Relaxed structures: Pd2CuSn

The crystal structure of Pd2CuSn at 4 GPa was changed from P4/mmm to Fm-3m or Pmmm. The composition was held, and the atoms and the lattice relaxed at 4 GPa within each structure's symmetry.

Pd2CuSn (P4/mmm), at 4 GPa, relaxed in optPBE-vdW (VASP):
{"group": "P4/mmm", "cell": {"a": 4.027, "c": 3.849}, "sites": [["Cu", "1c", 0.5, 0.5, 0], ["Pd", "2e", 0, 0.5, 0.5], ["Sn", "1a", 0, 0, 0]]}

Pd2CuSn (P4/mmm), at 4 GPa, relaxed in r2SCAN+SOC (our DFT code):
{"group": "P4/mmm", "cell": {"a": 3.974, "c": 3.793}, "sites": [["Cu", "1c", 0.5, 0.5, 0], ["Pd", "2e", 0, 0.5, 0.5], ["Sn", "1a", 0, 0, 0]]}

Pd2CuSn (Fm-3m), at 4 GPa, relaxed in r2SCAN (our DFT code):
{"group": "Fm-3m", "cell": {"a": 6.217}, "sites": [["Cu", "4b", 0, 0, 0.5], ["Pd", "8c", 0.25, 0.25, 0.25], ["Sn", "4a", 0, 0, 0]]}

Pd2CuSn (Fm-3m), at 4 GPa, relaxed in PBEsol (our DFT code):
{"group": "Fm-3m", "cell": {"a": 6.182}, "sites": [["Cu", "4b", 0, 0, 0.5], ["Pd", "8c", 0.25, 0.25, 0.25], ["Sn", "4a", 0, 0, 0]]}

Pd2CuSn (Fm-3m), at 4 GPa, relaxed in optPBE-vdW (VASP):
{"group": "Fm-3m", "cell": {"a": 6.301}, "sites": [["Cu", "4b", 0, 0, 0.5], ["Pd", "8c", 0.25, 0.25, 0.25], ["Sn", "4a", 0, 0, 0]]}

Pd2CuSn (Fm-3m), at 4 GPa, relaxed in r2SCAN+SOC (our DFT code):
{"group": "Fm-3m", "cell": {"a": 6.217}, "sites": [["Cu", "4b", 0, 0, 0.5], ["Pd", "8c", 0.25, 0.25, 0.25], ["Sn", "4a", 0, 0, 0]]}

Pd2CuSn (Pmmm), at 4 GPa, relaxed in r2SCAN (our DFT code):
{"group": "Pmmm", "cell": {"a": 3.914, "b": 7.801, "c": 7.877}, "sites": [["Cu", "1a", 0, 0, 0], ["Cu", "1g", 0, 0.5, 0.5], ["Cu", "2p", 0.5, 0.2453, 0.5], ["Pd", "1c", 0, 0, 0.5], ["Pd", "1e", 0, 0.5, 0], ["Pd", "2o", 0.5, 0.2469, 0], ["Pd", "2s", 0.5, 0, 0.2523], ["Pd", "2t", 0.5, 0.5, 0.2732], ["Sn", "4u", 0, 0.25, 0.2488]]}

Pd2CuSn (Pmmm), at 4 GPa, relaxed in PBEsol (our DFT code):
{"group": "Pmmm", "cell": {"a": 3.896, "b": 7.776, "c": 7.797}, "sites": [["Cu", "1a", 0, 0, 0], ["Cu", "1g", 0, 0.5, 0.5], ["Cu", "2p", 0.5, 0.2448, 0.5], ["Pd", "1c", 0, 0, 0.5], ["Pd", "1e", 0, 0.5, 0], ["Pd", "2o", 0.5, 0.2479, 0], ["Pd", "2s", 0.5, 0, 0.2516], ["Pd", "2t", 0.5, 0.5, 0.2722], ["Sn", "4u", 0, 0.25, 0.2492]]}

Pd2CuSn (Pmmm), at 4 GPa, relaxed in optPBE-vdW (VASP):
{"group": "Pmmm", "cell": {"a": 3.967, "b": 7.903, "c": 7.993}, "sites": [["Cu", "1a", 0, 0, 0], ["Cu", "1g", 0, 0.5, 0.5], ["Cu", "2p", 0.5, 0.2446, 0.5], ["Pd", "1c", 0, 0, 0.5], ["Pd", "1e", 0, 0.5, 0], ["Pd", "2o", 0.5, 0.2471, 0], ["Pd", "2s", 0.5, 0, 0.2523], ["Pd", "2t", 0.5, 0.5, 0.2734], ["Sn", "4u", 0, 0.2499, 0.2482]]}

Pd2CuSn (Pmmm), at 4 GPa, relaxed in r2SCAN+SOC (our DFT code):
{"group": "Pmmm", "cell": {"a": 3.913, "b": 7.801, "c": 7.875}, "sites": [["Cu", "1a", 0, 0, 0], ["Cu", "1g", 0, 0.5, 0.5], ["Cu", "2p", 0.5, 0.2453, 0.5], ["Pd", "1c", 0, 0, 0.5], ["Pd", "1e", 0, 0.5, 0], ["Pd", "2o", 0.5, 0.247, 0], ["Pd", "2s", 0.5, 0, 0.2523], ["Pd", "2t", 0.5, 0.5, 0.2732], ["Sn", "4u", 0, 0.2499, 0.2488]]}
